Relaxed structures: Fe5Sn7

In Fe5Sn7, every Sn atom was replaced by Si, Ga or Ge. Each began in the structure of Fe5Sn7, and the atoms and the lattice relaxed within its symmetry.

Fe5Sn7 (I4mm), spin-polarized, relaxed in PBEsol (GPAW):
{"group": "I4mm", "cell": {"a": 8.207, "c": 6.419}, "sites": [["Fe", "2a", 0, 0, 0.0038], ["Fe", "8d", 0, 0.2144, 0.3045], ["Sn", "2a", 0, 0, 0.6148], ["Sn", "4b", 0, 0.5, 0.1015], ["Sn", "8c", 0.2146, 0.2146, 0.9736]]}

Fe5Ga7 (I4mm), spin-polarized, relaxed in PBEsol (GPAW):
{"group": "I4mm", "cell": {"a": 7.822, "c": 5.725}, "sites": [["Fe", "2a", 0, 0, 0.0406], ["Fe", "8d", 0, 0.2265, 0.3046], ["Ga", "2a", 0, 0, 0.6276], ["Ga", "4b", 0, 0.5, 0.0568], ["Ga", "8c", 0.2202, 0.2202, 0.9835]]}

Fe5Ge7 (I4mm), spin-polarized, relaxed in PBEsol (GPAW):
{"group": "I4mm", "cell": {"a": 7.576, "c": 5.86}, "sites": [["Fe", "2a", 0, 0, 0.9978], ["Fe", "8d", 0, 0.2332, 0.312], ["Ge", "2a", 0, 0, 0.6077], ["Ge", "4b", 0, 0.5, 0.0779], ["Ge", "8c", 0.2136, 0.2136, 0.9813]]}

Fe5Ga7 (I4mm), held on the lattice of Fe5Sn7, spin-polarized, relaxed in r2SCAN (VASP):
{"group": "I4mm", "cell": {"a": 8.51, "c": 6.543}, "sites": [["Fe", "2a", 0, 0, 0.0315], ["Fe", "8d", 0, 0.2051, 0.2986], ["Ga", "2a", 0, 0, 0.6186], ["Ga", "4b", 0, 0.5, 0.4904], ["Ga", "8c", 0.2371, 0.2371, 0.0272]]}

Fe5Ga7 (I4mm), held on the lattice of Fe5Sn7, spin-polarized, relaxed in PBEsol (GPAW):
{"group": "I4mm", "cell": {"a": 8.207, "c": 6.419}, "sites": [["Fe", "2a", 0, 0, 0.0428], ["Fe", "8d", 0, 0.2103, 0.3091], ["Ga", "2a", 0, 0, 0.6399], ["Ga", "4b", 0, 0.5, 0.4859], ["Ga", "8c", 0.2275, 0.2275, 0.0108]]}
